Relaxed structures: CdSn5O6

In CdSn5O6, one Sn atom in 15 (site 3 of 5) was replaced by Sb or Tl. All runs used one cell of 36 atoms, in which the atoms and the lattice relaxed.

CdSn5O6 (P1), relaxed in r2SCAN+rVV10:
36
Lattice="3.3607 -2.6907 7.1878 -1.7911 5.38 7.3814 -5.1532 -8.0717 0.195" pbc="T T T"
Sn -2.84 -5.381 1.793
O -1.19 -4.073 2.365
O -1.19 -1.308 2.365
Sn 0.112 0 3.426
Cd -2.097 -2.69 4.002
O -0.545 -4.071 5
O -0.543 -1.311 4.999
O -0.544 1.31 4.999
O -5.696 -4.002 5.194
Sn 1.047 -2.691 5.556
Sn -4.106 -5.382 5.75
Sn -0.873 -5.382 6.719
Sn -0.872 -0.001 6.719
Sn -6.025 -2.692 6.913
O 0.799 -4.032 7.282
O 0.799 -1.351 7.281
O -4.354 -6.723 7.476
O -4.354 -4.042 7.476
O -4.354 -1.342 7.476
O -4.353 1.339 7.475
Sn -2.664 -8.072 8.076
Sn -2.664 -2.692 8.076
Sn -2.663 2.689 8.075
Sn 0.521 -2.691 8.98
Sn -4.631 -5.382 9.175
O 2.172 -1.383 9.553
O -2.982 -6.69 9.747
O -2.981 -4.074 9.747
O -2.981 -1.309 9.747
Sn -1.68 -5.382 10.809
Sn -1.679 -0.001 10.808
Cd 1.264 0 11.189
Cd -3.888 -2.691 11.383
O -2.336 -4.072 12.381
O -2.335 -1.312 12.381
Sn -0.744 -2.692 12.937

Sb substituting for Sn (site 3 of 5) in CdSn5O6 (P1), 1 in 15, relaxed in r2SCAN+rVV10:
36
Lattice="3.7059 -2.6715 7.0664 -1.5463 5.3117 7.0464 -5.3207 -8.0285 0.0203" pbc="T T T"
Sn -2.98 -5.325 1.729
O -1.285 -1.292 2.231
O -1.327 -4.053 2.252
Sn 0.234 -0.002 3.09
Cd -1.93 -2.648 3.985
O -5.452 -4.023 4.801
O -0.258 -4.025 4.77
O -0.209 -1.327 4.75
O -0.217 1.288 4.776
Sn -3.923 -5.434 5.337
Sn 1.348 -2.703 5.317
Sn -0.607 -5.363 6.444
Sn -0.582 -0.031 6.446
Sn -5.894 -2.723 6.454
O 1.075 -1.38 7.049
O -4.169 -4.04 7.113
O 1.039 -4.041 7.06
O -4.184 -1.438 7.084
O 1.052 1.321 7.087
Sn -2.541 2.626 7.634
Sn -2.584 -8.04 7.703
Sb -2.643 -2.716 7.759
Sn -4.541 -5.391 8.828
Sn 0.78 -2.676 8.779
O -2.884 -4.011 9.34
O -2.873 -1.356 9.291
O 2.4 -1.354 9.341
O -2.872 -6.625 9.366
Sn -1.32 -0.003 10.143
Sn -1.329 -5.372 10.195
Cd 1.812 0.014 11.113
Cd -3.534 -2.669 11.156
O -1.777 -1.33 11.787
O -1.825 -4.061 11.858
Sn -0.216 -2.711 12.346
O -0.525 -1.435 14.092

Tl substituting for Sn (site 3 of 5) in CdSn5O6 (P1), 1 in 15, relaxed in r2SCAN+D3(BJ):
36
Lattice="3.2915 -2.7121 7.2676 -1.8737 5.4003 7.51 -5.1439 -8.0993 0.2554" pbc="T T T"
Sn -2.818 -5.396 1.838
O -1.187 -4.033 2.465
O -1.205 -1.313 2.474
Sn 0.089 -0.003 3.533
Cd -2.159 -2.702 4.1
O -0.61 -4.097 5.141
O -0.595 -1.295 5.124
O -0.621 1.332 5.065
O -5.822 -4.001 5.259
Sn 0.972 -2.7 5.714
Sn -4.197 -5.364 5.856
Sn -0.898 -5.452 6.845
Sn -0.918 0.053 6.8
Sn -6.09 -2.692 7.018
O 0.737 -4.052 7.443
O 0.698 -1.353 7.442
O -4.568 -4.131 7.548
O -4.342 -6.792 7.563
O -4.567 -1.262 7.626
O -4.355 1.399 7.678
Tl -2.525 -2.689 8.023
Sn -2.719 -8.153 8.269
Sn -2.73 2.717 8.334
Sn 0.457 -2.716 9.145
Sn -4.682 -5.423 9.257
O 2.105 -1.428 9.688
O -3.081 -6.791 9.871
O -3.121 -4.197 9.959
O -3.103 -1.218 10.035
Sn -1.82 -5.433 10.99
Sn -1.816 0.015 11.073
Cd 1.107 -0.013 11.273
Cd -3.945 -2.728 11.481
O -2.444 -4.109 12.571
O -2.429 -1.34 12.659
Sn -0.886 -2.736 13.201

Tl substituting for Sn (site 3 of 5) in CdSn5O6 (P1), 1 in 15, relaxed in rVV10:
36
Lattice="3.3785 -2.7882 7.4668 -1.8893 5.5375 7.6952 -5.2524 -8.3167 0.2537" pbc="T T T"
Sn -2.882 -5.543 1.891
O -1.214 -4.149 2.537
O -1.246 -1.349 2.545
Sn 0.102 -0.006 3.614
Cd -2.145 -2.775 4.197
O -0.588 -1.338 5.246
O -0.624 1.362 5.186
O -0.612 -4.209 5.269
O -5.924 -4.116 5.372
Sn 1.012 -2.778 5.865
Sn -4.266 -5.52 5.997
Sn -0.899 -5.595 7.022
Sn -0.914 0.041 6.964
Sn -6.187 -2.771 7.184
O 0.767 -4.164 7.639
O 0.728 -1.394 7.636
O -4.422 -6.98 7.749
O -4.637 -4.25 7.726
O -4.644 -1.296 7.813
O -4.434 1.433 7.874
Tl -2.582 -2.765 8.244
Sn -2.778 -8.373 8.483
Sn -2.786 2.778 8.549
Sn 0.476 -2.791 9.385
Sn -4.762 -5.567 9.486
O 2.16 -1.475 9.95
O -3.142 -6.975 10.127
O -3.163 -4.322 10.221
O -3.143 -1.256 10.299
Sn -1.825 -5.59 11.271
Sn -1.817 0.006 11.354
Cd 1.204 -0.022 11.559
Cd -3.938 -2.809 11.764
O -2.45 -4.229 12.886
O -2.44 -1.388 12.98
Sn -0.865 -2.818 13.548

Tl substituting for Sn (site 3 of 5) in CdSn5O6 (P1), 1 in 15, relaxed in r2SCAN+rVV10:
36
Lattice="3.3164 -2.7087 7.2502 -1.8422 5.3959 7.4723 -5.139 -8.0927 0.2338" pbc="T T T"
Sn -2.814 -5.392 1.828
O -1.184 -4.029 2.449
O -1.203 -1.311 2.459
Sn 0.104 -0.003 3.504
Cd -2.139 -2.698 4.093
O -0.596 1.331 5.042
O -0.586 -4.092 5.119
O -0.569 -1.295 5.101
O -5.789 -4 5.216
Sn 0.998 -2.698 5.687
Sn -4.164 -5.362 5.808
Sn -0.874 -5.448 6.821
Sn -0.892 0.051 6.776
Sn -6.055 -2.691 6.973
O 0.761 -4.049 7.416
O 0.726 -1.352 7.415
O -4.313 -6.786 7.515
O -4.53 -4.126 7.5
O -4.531 -1.264 7.578
O -4.323 1.396 7.627
Tl -2.492 -2.687 7.969
Sn -2.688 -8.145 8.214
Sn -2.699 2.717 8.279
Sn 0.482 -2.712 9.119
Sn -4.647 -5.415 9.21
O 2.133 -1.425 9.655
O -3.046 -6.783 9.818
O -3.083 -4.191 9.904
O -3.063 -1.216 9.977
Sn -1.772 -5.427 10.923
Sn -1.769 0.017 11.007
Cd 1.153 -0.011 11.246
Cd -3.894 -2.724 11.431
O -2.388 -4.104 12.51
O -2.373 -1.34 12.596
Sn -0.829 -2.734 13.135
